Relaxed structures from a DFT study of Ge on Ga's site in GaSb (F-43m)

They can include metastable forms, forms that only their symmetry keeps from distorting, and reference structures, such as a clean host or a free molecule. Many lattices were held, and may come from another functional.

A supercell with the defect (31 Ga, 1 Ge and 32 Sb atoms, charge +1), relaxed in r2SCAN:
64
Lattice="0 12.2716 0 -12.2716 0 0 0 0 12.2716" pbc="T T T"
Ga -6.136 -0.001 -0.001
Ge 0.001 0.002 -0.001
Ga -3.078 3.078 0.03
Ga -6.135 6.135 0
Ga -0.002 6.134 0.001
Ga -9.194 9.193 0.029
Sb -10.723 1.549 1.547
Sb -4.613 1.537 1.536
Sb -7.671 4.6 1.536
Sb -1.537 4.614 1.538
Sb -10.735 7.659 1.535
Sb -4.598 7.674 1.536
Sb -7.658 10.736 1.535
Sb -1.545 10.727 1.545
Ga -3.079 0.028 3.078
Ga -6.139 3.073 3.073
Ga -0.029 3.077 3.079
Ga -9.199 6.133 3.073
Ga -3.074 6.139 3.074
Ga -12.243 9.194 3.077
Ga -6.134 9.199 3.073
Ga -9.194 12.243 3.078
Sb -7.672 1.537 4.599
Sb -1.537 1.537 4.613
Sb -10.734 4.599 4.599
Sb -4.604 4.604 4.604
Sb -7.668 7.669 4.603
Sb -1.536 7.674 4.599
Sb -10.736 10.737 4.613
Sb -4.598 10.735 4.599
Ga -6.136 -0.001 6.136
Ga -0.003 0 6.136
Ga -9.199 3.072 6.134
Ga -3.074 3.073 6.139
Ga -6.138 6.135 6.137
Ga 0 6.135 6.135
Ga -9.2 9.199 6.138
Ga -3.073 9.198 6.134
Sb -10.735 1.536 7.658
Sb -4.599 1.537 7.672
Sb -7.668 4.604 7.668
Sb -1.536 4.6 7.672
Sb -10.734 7.673 7.672
Sb -4.603 7.668 7.668
Sb -7.672 10.735 7.672
Sb -1.535 10.734 7.659
Ga -9.194 0.027 9.193
Ga -12.243 3.078 9.194
Ga -6.134 3.072 9.199
Ga -9.2 6.138 9.199
Ga -3.073 6.132 9.199
Ga -6.139 9.198 9.199
Ga -0.028 9.193 9.195
Ga -3.079 12.242 9.194
Sb -7.658 1.536 10.735
Sb -1.548 1.549 10.723
Sb -10.735 4.614 10.736
Sb -4.598 4.599 10.735
Sb -7.672 7.673 10.735
Sb -1.535 7.658 10.735
Sb -10.723 10.725 10.724
Sb -4.612 10.735 10.735
Ga -9.194 3.078 12.243
Ga -3.077 9.193 12.243

A supercell with the defect (107 Ga, 1 Ge and 108 Sb atoms, charge +1), relaxed in r2SCAN:
216
Lattice="0 18.4074 0 -18.4074 0 0 0 0 18.4074" pbc="T T T"
Ga -12.261 0.001 -0.001
Ga -6.147 0 0.001
Ge -0.004 -0.002 0.001
Ga -9.203 3.071 0
Ga -3.078 3.078 0.031
Ga -6.132 6.132 0.001
Ga 0 6.147 0
Ga -15.337 9.204 -0.001
Ga -3.07 9.204 0
Ga -12.273 12.273 0.003
Ga 0 12.26 0
Ga -15.33 15.329 0.029
Ga -9.204 15.337 -0.001
Sb -16.862 1.546 1.544
Sb -10.735 1.535 1.535
Sb -4.618 1.535 1.538
Sb -13.809 4.598 1.536
Sb -7.671 4.603 1.534
Sb -1.538 4.618 1.538
Sb -16.873 7.672 1.535
Sb -10.739 7.668 1.534
Sb -4.604 7.671 1.534
Sb -13.805 10.735 1.535
Sb -7.669 10.738 1.534
Sb -1.536 10.734 1.536
Sb -16.873 13.79 1.536
Sb -10.736 13.804 1.535
Sb -4.6 13.807 1.538
Sb -13.792 16.871 1.535
Sb -7.673 16.872 1.536
Sb -1.552 16.859 1.551
Ga -9.204 0.001 3.07
Ga -3.081 0.03 3.082
Ga -12.268 3.068 3.066
Ga -6.145 3.076 3.076
Ga -0.03 3.078 3.077
Ga -15.339 6.139 3.066
Ga -9.204 6.138 3.068
Ga -3.076 6.146 3.076
Ga -12.269 9.203 3.068
Ga -6.138 9.205 3.068
Ga 0 9.204 3.07
Ga -15.332 12.264 3.075
Ga -9.202 12.27 3.069
Ga -3.068 12.268 3.068
Ga -18.379 15.328 3.079
Ga -12.263 15.333 3.075
Ga -6.14 15.34 3.067
Ga -15.329 18.378 3.077
Sb -13.809 1.536 4.598
Sb -7.673 1.534 4.604
Sb -1.538 1.537 4.618
Sb -16.868 4.595 4.595
Sb -10.738 4.602 4.602
Sb -4.605 4.604 4.605
Sb -13.805 7.669 4.602
Sb -7.671 7.67 4.603
Sb -1.534 7.671 4.604
Sb -16.873 10.735 4.604
Sb -10.738 10.736 4.603
Sb -4.603 10.736 4.603
Sb -13.804 13.804 4.604
Sb -7.67 13.804 4.603
Sb -1.538 13.807 4.6
Sb -16.874 16.872 4.616
Sb -10.736 16.872 4.604
Sb -4.6 16.868 4.6
Ga -6.135 0.004 6.135
Ga -0.001 0.001 6.146
Ga -15.338 3.066 6.138
Ga -9.205 3.07 6.137
Ga -3.076 3.077 6.145
Ga -12.27 6.137 6.135
Ga -6.139 6.139 6.138
Ga 0 6.132 6.131
Ga -15.338 9.202 6.137
Ga -9.204 9.205 6.137
Ga -3.068 9.205 6.138
Ga -18.403 12.273 6.135
Ga -12.269 12.27 6.138
Ga -6.136 12.27 6.136
Ga -15.333 15.334 6.143
Ga -9.202 15.339 6.137
Ga -3.068 15.34 6.14
Ga -12.273 18.404 6.134
Sb -16.873 1.535 7.673
Sb -10.74 1.533 7.668
Sb -4.604 1.534 7.672
Sb -13.805 4.602 7.669
Sb -7.671 4.602 7.671
Sb -1.534 4.604 7.672
Sb -16.874 7.667 7.668
Sb -10.738 7.67 7.67
Sb -4.603 7.67 7.671
Sb -13.805 10.737 7.671
Sb -7.67 10.737 7.67
Sb -1.534 10.738 7.669
Sb -16.873 13.804 7.672
Sb -10.737 13.805 7.671
Sb -4.603 13.804 7.671
Sb -13.805 16.873 7.672
Sb -7.669 16.873 7.669
Sb -1.536 16.872 7.673
Ga -15.337 0.001 9.203
Ga -9.203 0.002 9.203
Ga -3.07 0 9.204
Ga -12.269 3.07 9.202
Ga -6.138 3.07 9.205
Ga 0.001 3.071 9.203
Ga -15.337 6.138 9.202
Ga -9.203 6.138 9.203
Ga -3.068 6.139 9.204
Ga -18.405 9.204 9.203
Ga -12.27 9.205 9.203
Ga -6.137 9.205 9.203
Ga -15.338 12.27 9.204
Ga -9.203 12.271 9.203
Ga -3.068 12.27 9.203
Ga -12.269 15.339 9.204
Ga -6.138 15.338 9.202
Ga 0 15.338 9.203
Sb -13.804 1.534 10.736
Sb -7.668 1.533 10.74
Sb -1.535 1.534 10.735
Sb -16.873 4.603 10.736
Sb -10.737 4.602 10.737
Sb -4.602 4.602 10.738
Sb -13.805 7.671 10.737
Sb -7.67 7.67 10.738
Sb -1.533 7.668 10.74
Sb -16.874 10.74 10.74
Sb -10.738 10.737 10.738
Sb -4.602 10.736 10.738
Sb -13.805 13.805 10.738
Sb -7.671 13.804 10.738
Sb -1.534 13.803 10.737
Sb -16.873 16.872 10.735
Sb -10.739 16.874 10.74
Sb -4.604 16.872 10.736
Ga -12.272 0.005 12.272
Ga 0 0 12.261
Ga -15.331 3.076 12.262
Ga -9.201 3.07 12.269
Ga -3.067 3.067 12.268
Ga -18.404 6.134 12.273
Ga -12.268 6.139 12.268
Ga -6.135 6.137 12.27
Ga -15.338 9.206 12.269
Ga -9.203 9.204 12.27
Ga -3.067 9.203 12.269
Ga -12.27 12.272 12.27
Ga -6.138 12.269 12.269
Ga -0.001 12.276 12.275
Ga -15.339 15.341 12.268
Ga -9.205 15.339 12.269
Ga -3.075 15.332 12.263
Ga -6.134 18.404 12.272
Sb -16.87 1.536 13.79
Sb -10.735 1.534 13.804
Sb -4.599 1.536 13.809
Sb -13.803 4.604 13.803
Sb -7.669 4.602 13.805
Sb -1.538 4.596 13.81
Sb -16.873 7.672 13.804
Sb -10.737 7.671 13.805
Sb -4.602 7.669 13.806
Sb -13.805 10.738 13.805
Sb -7.671 10.736 13.806
Sb -1.534 10.736 13.804
Sb -16.869 13.812 13.812
Sb -10.738 13.805 13.806
Sb -4.604 13.803 13.804
Sb -13.809 16.871 13.809
Sb -7.672 16.873 13.805
Sb -1.537 16.871 13.792
Ga -15.328 0.031 15.328
Ga -9.203 0.001 15.337
Ga -18.375 3.08 15.328
Ga -12.262 3.077 15.331
Ga -6.138 3.067 15.339
Ga -15.331 6.146 15.331
Ga -9.201 6.138 15.337
Ga -3.066 6.139 15.34
Ga -12.269 9.206 15.337
Ga -6.137 9.202 15.337
Ga 0.001 9.204 15.337
Ga -15.339 12.27 15.34
Ga -9.205 12.27 15.338
Ga -3.075 12.263 15.332
Ga -12.268 15.341 15.34
Ga -6.144 15.332 15.332
Ga -0.03 15.33 15.331
Ga -3.08 18.378 15.329
Sb -13.79 1.537 16.87
Sb -7.672 1.535 16.873
Sb -1.547 1.548 16.86
Sb -16.871 4.619 16.872
Sb -10.735 4.603 16.873
Sb -4.596 4.595 16.87
Sb -13.804 7.672 16.873
Sb -7.667 7.667 16.874
Sb -1.535 7.672 16.873
Sb -16.872 10.735 16.873
Sb -10.739 10.739 16.874
Sb -4.604 10.735 16.873
Sb -13.809 13.809 16.872
Sb -7.672 13.803 16.873
Sb -1.537 13.79 16.873
Sb -16.861 16.863 16.862
Sb -10.735 16.872 16.873
Sb -4.617 16.87 16.873
Ga -15.328 3.08 18.376
Ga -12.272 6.135 18.402
Ga -9.203 9.203 18.405
Ga -6.135 12.273 18.403
Ga -3.08 15.327 18.379

A supercell with the defect (31 Ga, 1 Ge and 32 Sb atoms, charge +1), relaxed in HSE06 with r2SCAN's correction to the forces for the k-mesh:
64
Lattice="0 12.2056 0 -12.2056 0 0 0 0 12.2056" pbc="T T T"
Ga -6.103 -0.001 0
Ge 0.001 0.001 0
Ga -3.062 3.061 0.028
Ga -6.103 6.103 0
Ga -0.001 6.102 0
Ga -9.145 9.144 0.027
Sb -10.669 1.537 1.536
Sb -4.586 1.527 1.527
Sb -7.631 4.575 1.528
Sb -1.527 4.587 1.527
Sb -10.678 7.619 1.527
Sb -4.573 7.632 1.528
Sb -7.619 10.678 1.527
Sb -1.535 10.671 1.535
Ga -3.061 0.027 3.061
Ga -6.105 3.055 3.055
Ga -0.028 3.061 3.062
Ga -9.15 6.101 3.056
Ga -3.056 6.104 3.056
Ga -12.178 9.145 3.061
Ga -6.101 9.15 3.056
Ga -9.145 12.178 3.061
Sb -7.631 1.529 4.574
Sb -1.528 1.527 4.586
Sb -10.677 4.574 4.574
Sb -4.579 4.579 4.579
Sb -7.627 7.627 4.578
Sb -1.528 7.632 4.574
Sb -10.678 10.679 4.586
Sb -4.573 10.678 4.574
Ga -6.103 0 6.103
Ga -0.001 0 6.103
Ga -9.151 3.055 6.102
Ga -3.056 3.055 6.105
Ga -6.104 6.102 6.103
Ga 0 6.103 6.103
Ga -3.056 9.15 6.101
Ga -9.15 9.15 6.105
Sb -10.679 1.527 7.619
Sb -4.574 1.529 7.631
Sb -7.627 4.579 7.627
Sb -1.528 4.575 7.631
Sb -10.677 7.632 7.631
Sb -4.579 7.627 7.627
Sb -7.631 10.677 7.631
Sb -1.527 10.678 7.619
Ga -9.145 0.027 9.144
Ga -12.179 3.061 9.145
Ga -0.027 9.144 9.145
Ga -3.061 12.178 9.145
Ga -6.102 3.055 9.151
Ga -9.151 6.104 9.151
Ga -3.056 6.101 9.15
Ga -6.105 9.15 9.15
Sb -7.619 1.527 10.679
Sb -1.536 1.536 10.67
Sb -10.679 4.586 10.679
Sb -4.574 4.575 10.677
Sb -7.631 7.632 10.677
Sb -1.527 7.619 10.678
Sb -10.669 10.67 10.67
Sb -4.586 10.678 10.678
Ga -9.144 3.062 12.179
Ga -3.061 9.145 12.178

A supercell with the defect (31 Ga, 1 Ge and 32 Sb atoms, charge +1), relaxed in PBEsol with r2SCAN's correction to the forces for the k-mesh:
64
Lattice="0 12.2541 0 -12.2541 0 0 0 0 12.2541" pbc="T T T"
Ga -6.128 -0.001 0
Ge -0.001 0.001 0.001
Ga -3.073 3.073 0.029
Ga -6.127 6.127 0
Ga -0.001 6.126 0
Ga -9.182 9.181 0.028
Sb -10.706 1.548 1.546
Sb -4.606 1.533 1.533
Sb -7.661 4.593 1.534
Sb -1.533 4.607 1.534
Sb -10.721 7.648 1.533
Sb -4.592 7.662 1.534
Sb -7.648 10.72 1.533
Sb -1.546 10.708 1.545
Ga -3.074 0.026 3.072
Ga -6.129 3.068 3.068
Ga -0.028 3.073 3.073
Ga -9.186 6.124 3.068
Ga -3.069 6.129 3.069
Ga -12.227 9.181 3.073
Ga -6.125 9.186 3.068
Ga -9.181 12.226 3.073
Sb -7.661 1.535 4.593
Sb -1.534 1.534 4.605
Sb -10.718 4.592 4.592
Sb -4.597 4.597 4.597
Sb -7.657 7.658 4.596
Sb -1.534 7.662 4.593
Sb -10.721 10.722 4.606
Sb -4.592 10.719 4.593
Ga -6.127 0 6.127
Ga -0.001 0 6.127
Ga -9.186 3.068 6.125
Ga -3.069 3.068 6.129
Ga -6.128 6.127 6.127
Ga 0.001 6.127 6.127
Ga -9.187 9.186 6.128
Ga -3.068 9.186 6.126
Sb -10.721 1.534 7.647
Sb -1.533 10.721 7.649
Sb -4.592 1.535 7.662
Sb -7.657 4.597 7.657
Sb -1.534 4.593 7.661
Sb -10.719 7.663 7.662
Sb -4.597 7.657 7.657
Sb -7.662 10.719 7.661
Ga -9.182 0.027 9.181
Ga -12.227 3.073 9.181
Ga -6.125 3.068 9.186
Ga -9.186 6.13 9.186
Ga -3.069 6.124 9.185
Ga -6.13 9.186 9.186
Ga -0.027 9.181 9.183
Ga -3.074 12.225 9.182
Sb -7.647 1.534 10.72
Sb -1.547 1.548 10.707
Sb -10.72 4.608 10.72
Sb -4.592 4.593 10.719
Sb -1.533 7.647 10.719
Sb -7.661 7.662 10.72
Sb -10.708 10.709 10.709
Sb -4.606 10.72 10.721
Ga -9.181 3.074 12.226
Ga -3.072 9.18 12.226
